Relaxed structures: Ta2NbN3

Shear strain was applied to Ta2NbN3 between [1-100] and [11-20]. The strain is the decrease of the right angle between them, in hundredths of a radian. Indices refer to the conventional cell of the ordered crystal (P-62m). Only the atoms relaxed in the strained cells.

Ta2NbN3 (P-62m), +1.5% shear strain between [1-100] and [11-20], relaxed in PBEsol (VASP):
{"group": "Pm", "cell": {"a": 5.15, "b": 2.895, "c": 5.184, "beta": 119.35}, "sites": [["N", "1a", 0.0007, 0, 0.3951], ["N", "1a", 0.3955, 0, 0.0004], ["N", "1a", 0.6059, 0, 0.6056], ["Nb", "1a", 0.9987, 0, 0.9994], ["Ta", "1b", 0.3329, 0.5, 0.667], ["Ta", "1b", 0.6663, 0.5, 0.3326]]}

Ta2NbN3 (P-62m), +3% shear strain between [1-100] and [11-20], relaxed in PBEsol (VASP):
{"group": "Pm", "cell": {"a": 5.117, "b": 2.895, "c": 5.185, "beta": 118.71}, "sites": [["N", "1a", 0.0015, 0, 0.3953], ["N", "1a", 0.3962, 0, 0.0008], ["N", "1a", 0.6066, 0, 0.6059], ["Nb", "1a", 0.9975, 0, 0.9988], ["Ta", "1b", 0.3324, 0.5, 0.6674], ["Ta", "1b", 0.6659, 0.5, 0.3318]]}

Ta2NbN3 (P-62m), +4.5% shear strain between [1-100] and [11-20], relaxed in PBEsol (VASP):
{"group": "Pm", "cell": {"a": 5.083, "b": 2.895, "c": 5.185, "beta": 118.05}, "sites": [["N", "1a", 0.0022, 0, 0.3955], ["N", "1a", 0.397, 0, 0.0012], ["N", "1a", 0.6072, 0, 0.6062], ["Nb", "1a", 0.9962, 0, 0.9982], ["Ta", "1b", 0.3319, 0.5, 0.6677], ["Ta", "1b", 0.6655, 0.5, 0.3311]]}
